Relaxed structures: InGaN2

Biaxial strain was applied to InGaN2 in the (10-10) plane. Positive strain is tensile. Indices refer to the conventional cell of the ordered crystal (R-3m). The atoms and the rest of the lattice relaxed, so that the only stress is the imposed one.

InGaN2 (R-3m), relaxed in N12 (VASP):
{"group": "R-3m", "cell": {"a": 3.118, "c": 15.382}, "sites": [["Ga", "3a", 0, 0, 0], ["In", "3b", 0, 0, 0.5], ["N", "6c", 0, 0, 0.2583]]}

InGaN2 (R-3m), -0.8% biaxial strain in the (10-10) plane, relaxed in r2SCAN (VASP):
{"group": "C2/m", "cell": {"a": 5.483, "b": 3.118, "c": 5.445, "beta": 109.99}, "sites": [["Ga", "2a", 0, 0, 0], ["In", "2d", 0, 0.5, 0.5], ["N", "4i", 0.2381, 0.5, 0.2268]]}

InGaN2 (R-3m), -0.8% biaxial strain in the (10-10) plane, relaxed in PBEsol (Quantum ESPRESSO):
{"group": "C2/m", "cell": {"a": 5.471, "b": 3.109, "c": 5.428, "beta": 109.99}, "sites": [["Ga", "2a", 0, 0, 0], ["In", "2d", 0, 0.5, 0.5], ["N", "4i", 0.2369, 0.5, 0.2271]]}

InGaN2 (R-3m), -0.8% biaxial strain in the (10-10) plane, relaxed in N12 (VASP):
{"group": "C2/m", "cell": {"a": 5.446, "b": 3.093, "c": 5.411, "beta": 109.96}, "sites": [["Ga", "2a", 0, 0, 0], ["In", "2d", 0, 0.5, 0.5], ["N", "4i", 0.2361, 0.5, 0.2253]]}

InGaN2 (R-3m), -0.8% biaxial strain in the (10-10) plane, relaxed in LAK (VASP):
{"group": "C2/m", "cell": {"a": 5.522, "b": 3.141, "c": 5.479, "beta": 109.97}, "sites": [["Ga", "2a", 0, 0, 0], ["In", "2d", 0, 0.5, 0.5], ["N", "4i", 0.238, 0.5, 0.2266]]}

InGaN2 (R-3m), +0.8% biaxial strain in the (10-10) plane, relaxed in r2SCAN (VASP):
{"group": "C2/m", "cell": {"a": 5.411, "b": 3.168, "c": 5.493, "beta": 108.78}, "sites": [["Ga", "2a", 0, 0, 0], ["In", "2d", 0, 0.5, 0.5], ["N", "4i", 0.2463, 0.5, 0.2267]]}

InGaN2 (R-3m), +0.8% biaxial strain in the (10-10) plane, relaxed in PBEsol (Quantum ESPRESSO):
{"group": "C2/m", "cell": {"a": 5.394, "b": 3.159, "c": 5.475, "beta": 108.8}, "sites": [["Ga", "2a", 0, 0, 0], ["In", "2d", 0, 0.5, 0.5], ["N", "4i", 0.2478, 0.5, 0.227]]}

InGaN2 (R-3m), +0.8% biaxial strain in the (10-10) plane, relaxed in N12 (VASP):
{"group": "C2/m", "cell": {"a": 5.366, "b": 3.143, "c": 5.458, "beta": 108.77}, "sites": [["Ga", "2a", 0, 0, 0], ["In", "2d", 0, 0.5, 0.5], ["N", "4i", 0.2468, 0.5, 0.2251]]}

InGaN2 (R-3m), +0.8% biaxial strain in the (10-10) plane, relaxed in LAK (VASP):
{"group": "C2/m", "cell": {"a": 5.449, "b": 3.192, "c": 5.523, "beta": 108.63}, "sites": [["Ga", "2a", 0, 0, 0], ["In", "2d", 0, 0.5, 0.5], ["N", "4i", 0.2468, 0.5, 0.2266]]}

InGaN2 (R-3m), +1.6% biaxial strain in the (10-10) plane, relaxed in r2SCAN (VASP):
{"group": "C2/m", "cell": {"a": 5.383, "b": 3.193, "c": 5.517, "beta": 108.18}, "sites": [["Ga", "2a", 0, 0, 0], ["In", "2d", 0, 0.5, 0.5], ["N", "4i", 0.2496, 0, 0.7729]]}

InGaN2 (R-3m), +1.6% biaxial strain in the (10-10) plane, relaxed in PBEsol (Quantum ESPRESSO):
{"group": "C2/m", "cell": {"a": 5.368, "b": 3.184, "c": 5.5, "beta": 108.22}, "sites": [["Ga", "2a", 0, 0, 0], ["In", "2d", 0, 0.5, 0.5], ["N", "4i", 0.2475, 0, 0.7725]]}

InGaN2 (R-3m), +1.6% biaxial strain in the (10-10) plane, relaxed in N12 (VASP):
{"group": "C2/m", "cell": {"a": 5.338, "b": 3.168, "c": 5.483, "beta": 108.2}, "sites": [["Ga", "2a", 0, 0, 0], ["In", "2d", 0, 0.5, 0.5], ["N", "4i", 0.2483, 0, 0.7746]]}

InGaN2 (R-3m), +1.6% biaxial strain in the (10-10) plane, relaxed in LAK (VASP):
{"group": "C2/m", "cell": {"a": 5.421, "b": 3.217, "c": 5.547, "beta": 108.02}, "sites": [["Ga", "2a", 0, 0, 0], ["In", "2d", 0, 0.5, 0.5], ["N", "4i", 0.2488, 0, 0.773]]}

InGaN2 (R-3m), +1.6% biaxial strain in the (10-10) plane, other dimensions held, relaxed in r2SCAN (VASP):
{"group": "C2/m", "cell": {"a": 5.444, "b": 3.193, "c": 5.547, "beta": 109.1}, "sites": [["Ga", "2a", 0, 0, 0], ["In", "2d", 0, 0.5, 0.5], ["N", "4i", 0.2479, 0.5, 0.2269]]}

InGaN2 (R-3m), +1.6% biaxial strain in the (10-10) plane, other dimensions held, relaxed in PBEsol (Quantum ESPRESSO):
{"group": "C2/m", "cell": {"a": 5.429, "b": 3.184, "c": 5.529, "beta": 109.11}, "sites": [["Ga", "2a", 0, 0, 0], ["In", "2d", 0, 0.5, 0.5], ["N", "4i", 0.2495, 0, 0.7728]]}

InGaN2 (R-3m), +1.6% biaxial strain in the (10-10) plane, other dimensions held, relaxed in N12 (VASP):
{"group": "C2/m", "cell": {"a": 5.401, "b": 3.168, "c": 5.511, "beta": 109.06}, "sites": [["Ga", "2a", 0, 0, 0], ["In", "2d", 0, 0.5, 0.5], ["N", "4i", 0.2496, 0.5, 0.2252]]}

InGaN2 (R-3m), +1.6% biaxial strain in the (10-10) plane, other dimensions held, relaxed in LAK (VASP):
{"group": "C2/m", "cell": {"a": 5.485, "b": 3.217, "c": 5.583, "beta": 109.12}, "sites": [["Ga", "2a", 0, 0, 0], ["In", "2d", 0, 0.5, 0.5], ["N", "4i", 0.2484, 0.5, 0.2267]]}
